Trigonal NaCa2CsCl6 from first principles

This crystal was modelled from NaSr2TlCl6 (R3) by replacing Tl by Cs, then replacing Sr by Ca.

Structure relaxed by r2SCAN in our DFT code. Also run on that structure: the hybrid HSE06 (VASP). Relaxed separately: PBEsol (our DFT code).

Computing times, on virtual CPUs of a shared AMD EPYC server
Method | k-points | One run
r2SCAN (our DFT code) | 4×4×4 | 52 s on 1 CPU
PBEsol (our DFT code) | 4×4×4 | 24 s on 1 CPU
SCAN (VASP) | 4×4×4 | not given
LMBJ (VASP) | 4×4×4 | not given
DD-RSH-CAM (VASP) | 2×2×2 | not given
HSE06 (VASP) | 2×2×2 | not given
HSE06+BSE (VASP) | 3×3×3 | not given
One run is the wall time to compute the 10-atom cell from scratch, at fixed geometry with those k-points, plus any analysis of its bands, orbitals and charges, which differs between methods. One run of DD-RSH-CAM (VASP) leaves out the run for its permittivity. The time of a method with +BSE in its name includes its semilocal bands and screening, but not the run whose gap it borrows.

Property | r2SCAN | HSE06 | PBEsol
Band gap (eV) | 5.92 | 6.56 | 5.17
Formation energy (eV/atom) | −2.519 | n/a | −2.263
Volume per atom (Å³) | 29.62 | n/a | 28.80
Mean static permittivity | 7.3 | n/a | 8.4
Bulk modulus (GPa) | n/a | n/a | 25
Harmonic-mean electron mass (m_e) | 0.453 | n/a | 0.431

In r2SCAN the gap is nearly direct; the valence edge is mainly Cl p. LMBJ in the program VASP disagrees on the harmonic-mean electron mass, giving 3.917 m_e. The hybrid DD-RSH-CAM in the program VASP disagrees on the band gap, giving 8.70 eV. Excitons were added by the Bethe-Salpeter equation (HSE06+BSE, in VASP), on PBEsol bands moved rigidly to the gap of HSE06. The equation's k-mesh and limited bands can put its refractive index 5% off, or 10% near the absorption edge. HSE06's gap is often 1 to 3 eV too narrow in a wide-gap crystal, and about 1 eV in a thin film, which puts the excitons too low by as much, and an index up to 15% too high. In HSE06+BSE, the mean refractive index at 589 nm is 1.81.

At 0 K, r2SCAN finds no imaginary vibration at the zone centre.

data_NaCa2CsCl6
_symmetry_space_group_name_H-M 'R3'
_symmetry_Int_Tables_number 146
_cell_length_a 7.362
_cell_length_b 7.362
_cell_length_c 18.933
_cell_angle_alpha 90
_cell_angle_beta 90
_cell_angle_gamma 120
loop_
_atom_site_label
_atom_site_fract_x
_atom_site_fract_y
_atom_site_fract_z
Na1 0 0 0.9989
Cl1 0.0468 0.3333 0.2788
Cl2 0.3211 0.2045 0.1067
Ca1 0 0 0.2014
Ca2 0 0 0.6918
Cs1 0 0 0.4511

Cs has 3 Cl at 3.37 Å; Na has 6 Cl at 2.91 to 2.98 Å; Ca has 6 Cl at 2.71 to 2.75 Å.